Computed properties of Fe2CoPd3 (P4/mmm)

The starting structure is that of FePd (P4/mmm), with 1/3 of the Fe replaced by Co in one ordered arrangement.

How was it computed?
The geometry is from r2SCAN (our DFT code, 500 eV cutoff) under symmetry constraints. Single-point runs followed with the hybrid HSE06 (our DFT code). Values from PBEsol (our DFT code) follow a separate relaxation.

Computing times, on virtual CPUs of a shared AMD EPYC server
Method | k-points | One run
r2SCAN (our DFT code) | 14×14×3 | 78 s on 1 CPU
r2SCAN (VASP) | 14×14×3 | not given
PBEsol (our DFT code) | 14×14×3 | 36 s on 1 CPU
v2-sregTM (VASP) | 14×14×3 | not given
r2SCAN (our DFT code, second run) | 14×14×3 | 1.7 min on 2 CPUs
HSE06 (our DFT code) | 13×13×3 | 29 s on 12 CPUs
HSE12s (our DFT code) | 13×13×3 | 51 s on 12 CPUs
PBEsol+DMFT (w2dynamics) | 14×14×4 | not given
One run is the wall time to compute the 6-atom cell from scratch, at fixed geometry with those k-points, plus any analysis of its bands, orbitals and charges, which differs between methods. DMFT's k-points and times are for primitive cells, which can have fewer atoms, and one run covers its bands and all the iterations of its loop.

r2SCAN tends to overstate a metal's moments. HSE06 tends to make a metal's bands too wide and its moments too large, so a GGA is often nearer to measurement. Bulk Fe2CoPd3 was computed with parallel spins. At its relaxed geometry under PBEsol, the lower of two antiparallel starts ends about 35 meV per magnetic atom higher, and no other order was tried.

Where are the atoms?
data_Fe2CoPd3
_symmetry_space_group_name_H-M 'P4/mmm'
_symmetry_Int_Tables_number 123
_cell_length_a 2.705
_cell_length_b 2.705
_cell_length_c 11.121
_cell_angle_alpha 90
_cell_angle_beta 90
_cell_angle_gamma 90
loop_
_atom_site_label
_atom_site_fract_x
_atom_site_fract_y
_atom_site_fract_z
Fe1 0 0 0.3317
Co1 0 0 0
Pd1 0.5 0.5 0.1647
Pd2 0.5 0.5 0.5

What does the calculation predict?
Property | r2SCAN | HSE06 | PBEsol
Formation energy (eV/atom) | −0.072 | n/a | 0.013
Spin moment per atom (μB) | 1.55 | 1.62 | 1.46
Volume per atom (Å³) | 13.56 | n/a | 13.04
Bulk modulus (GPa) | n/a | n/a | 200

It has no band gap in r2SCAN, and the states at the Fermi level are mainly Fe d, Co d and Pd d. It has none in HSE06 or HSE12s either. The machine-learned potential PET-OMat-S disagrees on the bulk modulus, giving 143 GPa. Dynamical mean-field theory (PBEsol+DMFT in w2dynamics; U = 7.3 eV and J = 0.88 eV on Co d; U = 6.6 eV and J = 0.82 eV on Fe d; U = 5.1 eV and J = 0.7 eV on Pd d) describes the paramagnet at 600 K. Such results depend on U and J. The paramagnet is a metal whose carriers scatter off the localised d electrons of Co, so no mass enhancement is given. It has unscreened d moments of up to 2.8 μB.

What is known of its stability?
At 0 K, PBEsol finds no imaginary vibration at the zone centre.